Relaxed structures: SiO2

In SiO2, a fraction x of the Si atoms was replaced by Ge. Every composition used one cell of 9 atoms with 3 of these sites, and the atoms and the lattice relaxed.

Si2GeO6 (C222), unstable to distortion according to a learned potential, relaxed in PBE+D3 (CP2K):
{"group": "C222", "cell": {"a": 5.147, "b": 9.027, "c": 5.697}, "sites": [["Ge", "2b", 0, 0.5, 0], ["O", "4h", 0, 0.2177, 0.5], ["O", "8l", 0.2133, 0.3968, 0.1741], ["Si", "4k", 0.25, 0.25, 0.3359]]}

GeO2 (P6222), unstable to distortion according to a learned potential, relaxed in PBE+D3 (CP2K):
{"group": "P6_222", "cell": {"a": 5.386, "c": 5.973}, "sites": [["Ge", "3c", 0, 0.5, "2/3"], ["O", "6j", 0.1936, 0.3873, 0.5]]}
